Relaxed structures: YNbSi4

In YNbSi4, one Nb atom in 5 was replaced by Sc or Ta. All runs used one cell of 30 atoms, in which the atoms and the lattice relaxed.

YNbSi4 (C2), relaxed in PBEsol (VASP):
{"group": "C2", "cell": {"a": 3.636, "b": 15.194, "c": 3.644, "beta": 90.01}, "sites": [["Nb", "2a", 0, 0.8955, 0], ["Si", "2a", 0, 0.2608, 0], ["Si", "2a", 0, 0.536, 0], ["Si", "2b", 0, 0.437, 0.5], ["Si", "2b", 0, 0.762, 0.5], ["Y", "2b", 0, 0.1088, 0.5]]}

Sc substituting for Nb in YNbSi4 (C2), 1 in 5, relaxed in PBEsol (VASP):
30
Lattice="-3.6447 7.3049 0 -7.2895 -3.6525 0 3.6447 1.8263 7.6449" pbc="T T T"
Si -7.311 -1.849 0.942
Si -3.623 1.849 0.942
Si -7.299 1.853 0.945
Si -7.28 5.452 0.945
Si -3.645 5.479 0.937
Sc -5.467 0 1.583
Nb -1.852 -0.012 1.606
Nb -9.128 3.643 1.62
Nb -5.451 3.661 1.62
Nb -1.792 3.665 1.606
Si -7.289 3.652 3.64
Si -3.643 3.657 3.644
Si -3.646 7.3 3.644
Si -5.471 -1.833 3.657
Si -3.623 0 3.667
Si -5.463 1.832 3.657
Si -1.822 1.826 3.662
Si -0.022 3.652 3.667
Si -5.465 5.485 3.662
Si -1.825 5.472 3.662
Y -3.64 1.827 5.995
Y -0.005 1.825 5.995
Y -7.288 5.467 5.977
Y -3.645 5.479 5.973
Y -0.002 5.491 5.977
Si -1.824 -0.02 7.1
Si -5.465 3.661 7.087
Si -1.82 3.672 7.1
Si 1.822 3.652 7.072
Si -1.824 7.296 7.087

Ta substituting for Nb in YNbSi4 (C2), 1 in 5, relaxed in PBEsol (VASP):
30
Lattice="-3.6406 7.2756 0 -7.2836 -3.6389 0 3.6418 1.8195 7.5949" pbc="T T T"
Si -7.284 -1.822 0.959
Si -7.282 1.819 0.958
Si -3.641 1.821 0.959
Si -7.283 5.455 0.958
Si -3.641 5.457 0.957
Ta -5.462 -0.001 1.59
Nb -1.819 -0.002 1.588
Nb -9.103 3.631 1.589
Nb -5.462 3.643 1.589
Nb -1.822 3.639 1.588
Si -5.463 -1.819 3.628
Si -3.64 -0.001 3.616
Si -5.462 1.818 3.628
Si -1.821 1.819 3.632
Si -7.283 3.637 3.615
Si -3.642 3.638 3.616
Si -0.001 3.638 3.616
Si -5.461 5.457 3.634
Si -1.82 5.456 3.634
Si -3.64 7.275 3.616
Y -3.64 -1.818 5.942
Y -3.642 1.818 5.941
Y 0.001 1.819 5.941
Y -3.641 5.457 5.946
Y -0.001 5.456 5.942
Si -5.462 3.636 7.045
Si 1.821 3.638 7.047
Si -1.82 7.278 7.045
Si -1.821 0.003 7.05
Si -1.82 3.635 7.05
